Tetragonal GdAuAsSb from first principles

The starting structure is that of GdAuAs2 (Cmce), with the As on one of its sites replaced by Sb.

VASP relaxed the atoms and the lattice in PBE+U, with PBE PAW potentials (As, Sb, Gd, Au), a 520 eV cutoff, Gaussian smearing of 0.1 eV, U = 6 eV on Gd f and 6×6×1 k-points along the computed cell's own vectors. The spins are collinear and spin–orbit coupling is left out, so no moment has an orbital part. An atom's moment is the part within a sphere round it, so the atoms' moments needn't add up to the cell's. In a test, a search of spin orders like the one below ended with antiparallel spins for three in four known antiferromagnets, and with parallel ones for seven in eight ferromagnets.

Computing times, on virtual CPUs of a shared Intel Xeon server
Method | k-points | Work | Runs | Total CPU time
PBE+U (VASP) | 6×6×1 | 1 cell of 16 atoms, relaxed | 8 | 9.2 h
A total includes any relaxation, mostly from another method's geometry, and further runs for band edges, spin states, other properties or references, whose cells and meshes can differ.

The PBE+U formation energy is against the pure elements, each relaxed by the same method, and has no fitted corrections. In a test on known compounds, such values lay typically 0.05 eV per atom from measured enthalpies, and over 0.18 in one case of ten. It doesn't show whether the crystal is stable against other compounds.

The crystal is tetragonal (P4/nmm). Its 16-atom cell in fractional coordinates:
a, b, c = 4.235, 4.235, 20.51 Å; α, β, γ = 90°, 90°, 90°
As 0.25 0.75 0.3416
As 0.75 0.25 0.6584
As 0.75 0.25 0.1584
As 0.25 0.75 0.8416
Sb 0.25 0.25 0.5
Sb 0.25 0.25 0
Sb 0.75 0.75 0.5
Sb 0.75 0.75 0
Gd 0.75 0.25 0.3733
Gd 0.25 0.75 0.6267
Gd 0.25 0.75 0.1267
Gd 0.75 0.25 0.8733
Au 0.25 0.25 0.25
Au 0.25 0.25 0.75
Au 0.75 0.75 0.75
Au 0.75 0.75 0.25

Spin moments in μB, in the same order of atoms:
PBE+U: −0.03 0.03 0.03 −0.03 0.00 0.00 0.00 0.00 6.90 −6.90 −6.90 6.90 0.00 0.00 0.00 0.00

Net spin moment of the 16-atom cell: PBE+U gives 0.00 μB
Formation energy: PBE+U gives −0.683 eV/atom
Volume: PBE+U gives 22.99 Å³ per atom

In PBE+U the state given has antiparallel spins that cancel, and no gap or one of under 0.1 eV. Its spins started with sizes of 7 μB on Gd. The crystal was first relaxed from a start with parallel spins, and two other patterns of signs were then tried at that geometry. The lower lay 3 meV per atom of Gd below the first state, so it was relaxed in its turn and is the one given. The first had parallel spins, with a net moment of 28.02 μB for this cell. So small a difference leaves the true order open. The relaxation kept the symmetry of the atoms and their starting spins. Any distortions of under 0.02 Å were then averaged out. The crystal started in the space group Cmce and ended in P4/nmm. That change may belong to this one state at 0 K, and need not be seen in a sample.